Relaxed structures: TiSi2NbC4

One point defect at a time was put into TiSi2NbC4: Ti vacancy; Nb-on-Ti antisite; O interstitial. The perfect cell has 32 atoms. Its lattice was held, and the atoms relaxed.

TiSi2NbC4 (P3m1), relaxed in r2SCAN:
{"group": "P3m1", "cell": {"a": 3.193, "c": 10.871}, "sites": [["C", "1a", 0, 0, 0.4926], ["C", "1a", 0, 0, 0.9831], ["C", "1b", "1/3", "2/3", 0.2638], ["C", "1c", "2/3", "1/3", 0.7562], ["Nb", "1b", "1/3", "2/3", 0.0659], ["Si", "1a", 0, 0, 0.3185], ["Si", "1a", 0, 0, 0.8054], ["Ti", "1c", "2/3", "1/3", 0.5626]]}

A neutral Ti vacancy in TiSi2NbC4 (P3m1), 32-atom cell, relaxed in r2SCAN:
{"group": "P3m1", "cell": {"a": 6.386, "c": 10.871}, "sites": [["C", "1a", 0, 0, 0.2312], ["C", "1b", "1/3", "2/3", 0.0133], ["C", "1b", "1/3", "2/3", 0.5122], ["C", "1c", "2/3", "1/3", 0.7433], ["C", "3d", 0.1662, 0.3325, 0.7387], ["C", "3d", 0.3313, 0.1657, 0.0136], ["C", "3d", 0.3543, 0.1771, 0.5132], ["C", "3d", 0.5001, 0.0001, 0.2402], ["Nb", "1c", "2/3", "1/3", 0.9356], ["Nb", "3d", 0.1661, 0.3322, 0.9305], ["Si", "1b", "1/3", "2/3", 0.1945], ["Si", "1b", "1/3", "2/3", 0.6814], ["Si", "3d", 0.3294, 0.1647, 0.1979], ["Si", "3d", 0.3338, 0.1669, 0.6807], ["Ti", "3d", 0.0009, 0.5004, 0.4383]]}

A neutral Ti vacancy in TiSi2NbC4 (P3m1), 32-atom cell, relaxed in PBEsol:
{"group": "P3m1", "cell": {"a": 6.357, "c": 10.838}, "sites": [["C", "1a", 0, 0, 0.2327], ["C", "1b", "1/3", "2/3", 0.0137], ["C", "1b", "1/3", "2/3", 0.5113], ["C", "1c", "2/3", "1/3", 0.7428], ["C", "3d", 0.1663, 0.3326, 0.7386], ["C", "3d", 0.3311, 0.1656, 0.0146], ["C", "3d", 0.3522, 0.1761, 0.512], ["C", "3d", 0.5, 0, 0.2407], ["Nb", "1c", "2/3", "1/3", 0.9353], ["Nb", "3d", 0.1661, 0.3323, 0.9301], ["Si", "1b", "1/3", "2/3", 0.1949], ["Si", "1b", "1/3", "2/3", 0.6819], ["Si", "3d", 0.3302, 0.1651, 0.1985], ["Si", "3d", 0.3339, 0.1669, 0.681], ["Ti", "3d", 0.0011, 0.5006, 0.4374]]}

A neutral Nb-on-Ti antisite in TiSi2NbC4 (P3m1), 32-atom cell, relaxed in r2SCAN:
{"group": "P3m1", "cell": {"a": 6.386, "c": 10.871}, "sites": [["C", "1a", 0, 0, 0.2409], ["C", "1b", "1/3", "2/3", 0.0164], ["C", "1b", "1/3", "2/3", 0.5068], ["C", "1c", "2/3", "1/3", 0.736], ["C", "3d", 0.0002, 0.5001, 0.2437], ["C", "3d", 0.1668, 0.3337, 0.736], ["C", "3d", 0.334, 0.167, 0.5088], ["C", "3d", 0.3341, 0.167, 0.0168], ["Nb", "1a", 0, 0, 0.4357], ["Nb", "1c", "2/3", "1/3", 0.9346], ["Nb", "3d", 0.1664, 0.3328, 0.9347], ["Si", "1b", "1/3", "2/3", 0.1936], ["Si", "1b", "1/3", "2/3", 0.6815], ["Si", "3d", 0.3336, 0.1668, 0.6843], ["Si", "3d", 0.3362, 0.1681, 0.1927], ["Ti", "3d", 0.0012, 0.5006, 0.4371]]}

A neutral Nb-on-Ti antisite in TiSi2NbC4 (P3m1), 32-atom cell, relaxed in PBEsol:
{"group": "P3m1", "cell": {"a": 6.357, "c": 10.838}, "sites": [["C", "1a", 0, 0, 0.2408], ["C", "1b", "1/3", "2/3", 0.016], ["C", "1b", "1/3", "2/3", 0.5064], ["C", "1c", "2/3", "1/3", 0.7365], ["C", "3d", 0.0003, 0.5001, 0.2438], ["C", "3d", 0.1669, 0.3338, 0.7364], ["C", "3d", 0.3339, 0.167, 0.0164], ["C", "3d", 0.3343, 0.1671, 0.5088], ["Nb", "1a", 0, 0, 0.4353], ["Nb", "1c", "2/3", "1/3", 0.9339], ["Nb", "3d", 0.1664, 0.3329, 0.9339], ["Si", "1b", "1/3", "2/3", 0.1945], ["Si", "1b", "1/3", "2/3", 0.6818], ["Si", "3d", 0.3336, 0.1668, 0.685], ["Si", "3d", 0.3361, 0.1681, 0.1935], ["Ti", "3d", 0.0011, 0.5005, 0.4366]]}

A neutral O interstitial in TiSi2NbC4 (P3m1), 32-atom cell, relaxed in r2SCAN:
{"group": "P3m1", "cell": {"a": 6.386, "c": 10.871}, "sites": [["C", "1a", 0, 0, 0.2444], ["C", "1b", "1/3", "2/3", 0.0209], ["C", "1b", "1/3", "2/3", 0.5], ["C", "1c", "2/3", "1/3", 0.7345], ["C", "3d", 0.0007, 0.5004, 0.2452], ["C", "3d", 0.1722, 0.3443, 0.73], ["C", "3d", 0.3333, 0.1666, 0.5056], ["C", "3d", 0.3464, 0.1732, 0.0222], ["Nb", "1c", "2/3", "1/3", 0.9312], ["Nb", "3d", 0.1645, 0.329, 0.9337], ["O", "1a", 0, 0, 0.8655], ["Si", "1b", "1/3", "2/3", 0.1945], ["Si", "1b", "1/3", "2/3", 0.6737], ["Si", "3d", 0.3325, 0.1663, 0.6788], ["Si", "3d", 0.3351, 0.1675, 0.1964], ["Ti", "1a", 0, 0, 0.4366], ["Ti", "3d", 0.5003, 0.0005, 0.4354]]}

A neutral O interstitial in TiSi2NbC4 (P3m1), 32-atom cell, relaxed in PBEsol:
{"group": "P3m1", "cell": {"a": 6.357, "c": 10.838}, "sites": [["C", "1a", 0, 0, 0.2448], ["C", "1b", "1/3", "2/3", 0.0204], ["C", "1b", "1/3", "2/3", 0.4994], ["C", "1c", "2/3", "1/3", 0.7351], ["C", "3d", 0.0008, 0.5004, 0.2453], ["C", "3d", 0.1721, 0.3443, 0.7304], ["C", "3d", 0.3333, 0.1666, 0.5055], ["C", "3d", 0.3453, 0.1726, 0.0222], ["Nb", "1c", "2/3", "1/3", 0.9308], ["Nb", "3d", 0.1644, 0.3287, 0.9332], ["O", "1a", 0, 0, 0.8621], ["Si", "1b", "1/3", "2/3", 0.1954], ["Si", "1b", "1/3", "2/3", 0.6737], ["Si", "3d", 0.3322, 0.1661, 0.6794], ["Si", "3d", 0.3347, 0.1674, 0.1972], ["Ti", "1a", 0, 0, 0.4364], ["Ti", "3d", 0.5004, 0.0008, 0.435]]}
